Relaxed structures: Ti4ZnInN2

A uniaxial stress strained Ti4ZnInN2 along [1-100]. Positive strain is tensile. The atoms and the rest of the lattice relaxed, so that the only stress is the imposed one.

Ti4ZnInN2 (P-6m2), -1% uniaxial strain along [1-100], relaxed in r2SCAN:
{"group": "Amm2", "cell": {"a": 13.668, "b": 3.045, "c": 5.218}, "sites": [["In", "2b", 0.5, 0, 0.3351], ["N", "4c", 0.2415, 0, 0.6667], ["Ti", "4c", 0.1598, 0, 0.3332], ["Ti", "4c", 0.3242, 0, 0.0002], ["Zn", "2a", 0, 0, 0.9979]]}

Ti4ZnInN2 (P-6m2), -1% uniaxial strain along [1-100], relaxed in PBEsol:
{"group": "Amm2", "cell": {"a": 13.55, "b": 3.029, "c": 5.19}, "sites": [["In", "2b", 0.5, 0, 0.3353], ["N", "4c", 0.2417, 0, 0.6667], ["Ti", "4c", 0.1602, 0, 0.333], ["Ti", "4c", 0.3239, 0, 0.0004], ["Zn", "2a", 0, 0, 0.9977]]}

Ti4ZnInN2 (P-6m2), -1% uniaxial strain along [1-100], relaxed in HSE06:
{"group": "Amm2", "cell": {"a": 13.609, "b": 3.046, "c": 5.213}, "sites": [["In", "2b", 0.5, 0, 0.3352], ["N", "4c", 0.2426, 0, 0.6667], ["Ti", "4c", 0.1626, 0, 0.3331], ["Ti", "4c", 0.3239, 0, 0.0003], ["Zn", "2a", 0, 0, 0.9977]]}

Ti4ZnInN2 (P-6m2), -2% uniaxial strain along [1-100], relaxed in r2SCAN:
{"group": "Amm2", "cell": {"a": 13.714, "b": 3.048, "c": 5.165}, "sites": [["In", "2b", 0.5, 0, 0.3372], ["N", "4c", 0.2415, 0, 0.6668], ["Ti", "4c", 0.1596, 0, 0.3331], ["Ti", "4c", 0.3244, 0, 0.0005], ["Zn", "2a", 0, 0, 0.9955]]}

Ti4ZnInN2 (P-6m2), -2% uniaxial strain along [1-100], relaxed in PBEsol:
{"group": "Amm2", "cell": {"a": 13.598, "b": 3.033, "c": 5.138}, "sites": [["In", "2b", 0.5, 0, 0.3375], ["N", "4c", 0.2417, 0, 0.6668], ["Ti", "4c", 0.16, 0, 0.3327], ["Ti", "4c", 0.3242, 0, 0.0009], ["Zn", "2a", 0, 0, 0.9951]]}

Ti4ZnInN2 (P-6m2), -2% uniaxial strain along [1-100], relaxed in HSE06:
{"group": "Amm2", "cell": {"a": 13.655, "b": 3.049, "c": 5.16}, "sites": [["In", "2b", 0.5, 0, 0.3372], ["N", "4c", 0.2425, 0, 0.6668], ["Ti", "4c", 0.1622, 0, 0.3329], ["Ti", "4c", 0.3243, 0, 0.0007], ["Zn", "2a", 0, 0, 0.9954]]}

Ti4ZnInN2 (P-6m2), -3% uniaxial strain along [1-100], relaxed in r2SCAN:
{"group": "Amm2", "cell": {"a": 13.756, "b": 3.053, "c": 5.112}, "sites": [["In", "2b", 0.5, 0, 0.3395], ["N", "4c", 0.2416, 0, 0.6669], ["Ti", "4c", 0.1595, 0, 0.3327], ["Ti", "4c", 0.3246, 0, 0.0009], ["Zn", "2a", 0, 0, 0.9927]]}

Ti4ZnInN2 (P-6m2), -3% uniaxial strain along [1-100], relaxed in PBEsol:
{"group": "Amm2", "cell": {"a": 13.641, "b": 3.037, "c": 5.085}, "sites": [["In", "2b", 0.5, 0, 0.3399], ["N", "4c", 0.2418, 0, 0.6669], ["Ti", "4c", 0.1599, 0, 0.3322], ["Ti", "4c", 0.3244, 0, 0.0015], ["Zn", "2a", 0, 0, 0.9922]]}

Ti4ZnInN2 (P-6m2), -3% uniaxial strain along [1-100], relaxed in HSE06:
{"group": "Amm2", "cell": {"a": 13.744, "b": 3.042, "c": 5.107}, "sites": [["In", "2b", 0.5, 0, 0.3386], ["N", "4c", 0.2424, 0, 0.667], ["Ti", "4c", 0.1618, 0, 0.3329], ["Ti", "4c", 0.325, 0, 0.0009], ["Zn", "2a", 0, 0, 0.9933]]}

Ti4ZnInN2 (P-6m2), -3% uniaxial strain along [1-100], other dimensions held, relaxed in r2SCAN:
{"group": "Amm2", "cell": {"a": 13.619, "b": 3.043, "c": 5.112}, "sites": [["In", "2b", 0.5, 0, 0.3392], ["N", "4c", 0.2414, 0, 0.6669], ["Ti", "4c", 0.1589, 0, 0.3327], ["Ti", "4c", 0.3249, 0, 0.0009], ["Zn", "2a", 0, 0, 0.9932]]}

Ti4ZnInN2 (P-6m2), -3% uniaxial strain along [1-100], other dimensions held, relaxed in PBEsol:
{"group": "Amm2", "cell": {"a": 13.499, "b": 3.027, "c": 5.085}, "sites": [["In", "2b", 0.5, 0, 0.3395], ["N", "4c", 0.2416, 0, 0.6669], ["Ti", "4c", 0.1592, 0, 0.3322], ["Ti", "4c", 0.3246, 0, 0.0014], ["Zn", "2a", 0, 0, 0.9928]]}

Ti4ZnInN2 (P-6m2), -3% uniaxial strain along [1-100], other dimensions held, relaxed in HSE06:
{"group": "Amm2", "cell": {"a": 13.576, "b": 3.04, "c": 5.107}, "sites": [["In", "2b", 0.5, 0, 0.3389], ["N", "4c", 0.2423, 0, 0.6669], ["Ti", "4c", 0.1614, 0, 0.3326], ["Ti", "4c", 0.3248, 0, 0.001], ["Zn", "2a", 0, 0, 0.9935]]}
